Computed properties of HfTi2Au2NiAl3 (Amm2)

HfTi2Au2NiAl3 was modelled from HfTi2Rh2NiAl3 (Amm2) by replacing Rh by Au.

r2SCAN: meta-GGA DFT (our DFT code), gave the structure
HSE06: hybrid DFT (our DFT code), relaxed for itself
PBEsol: plane-wave DFT (our DFT code), relaxed for itself
MACE-MPA-0: machine-learned potential, relaxed for itself

Computing times, on virtual CPUs of a shared AMD EPYC server
Method | k-points | One run
r2SCAN (our DFT code) | 10×5×5 | 86 s on 1 CPU
PBEsol (our DFT code) | 10×5×5 | 52 s on 1 CPU
r2SCAN+rVV10 (our DFT code) | 10×5×5 | 58 s on 1 CPU
r2SCAN-L (VASP) | 10×5×5 | not given
HSE06 (our DFT code) | 10×5×5 | 76 s on 6 CPUs
MACE-MPA-0 | n/a | under 1 s on 1 CPU
One run is the wall time to compute the 9-atom cell from scratch, at fixed geometry with those k-points, plus any analysis of its bands, orbitals and charges, which differs between methods.

The cell's proportions changed by 34% as it relaxed. The properties listed below are for a state with no moment on Ni. HSE06 tends to make a metal's bands too wide and its moments too large, so a GGA is often nearer to measurement. The density of states is a broadened average over interpolated bands, and can be 20% or more from the value at the Fermi level itself.

Property | Method and value
Formation energy (eV/atom) | r2SCAN gives −0.591, HSE06 gives −0.571, PBEsol gives −0.563, MACE-MPA-0 gives −0.529
Volume per atom (Å³) | r2SCAN gives 16.34, HSE06 gives 16.32, PBEsol gives 16.12, MACE-MPA-0 gives 16.55
Bulk modulus (GPa) | PBEsol gives 149, MACE-MPA-0 gives 135
Density of states at E_F (states/eV per atom) | r2SCAN gives 0.44, HSE06 gives 0.33, PBEsol gives 0.52
Shear modulus (GPa) | PBEsol gives 59, MACE-MPA-0 gives 43
Debye temperature from elasticity (K) | PBEsol gives 334, MACE-MPA-0 gives 288
Highest phonon at Γ (cm⁻¹) | PBEsol gives 370, MACE-MPA-0 gives 329

It has no band gap in r2SCAN. It has none in HSE06 either.

At 0 K, r2SCAN finds no imaginary vibration in a supercell of 108 atoms.

The crystal is orthorhombic (Amm2). Its primitive cell in extended XYZ format, in Å:
9
Lattice="3.8838 0 0 0 5.7669 3.2826 0 -5.7669 3.2826" pbc="T T T"
Al 1.942 0 4.154
Al 1.942 1.376 1.815
Al 1.942 -1.376 1.815
Ti 0 2.279 3.873
Ti 0 -2.279 3.873
Ni 0 0 2.632
Au 1.942 -3.802 2.571
Au 1.942 3.802 2.571
Hf 0 0 6.497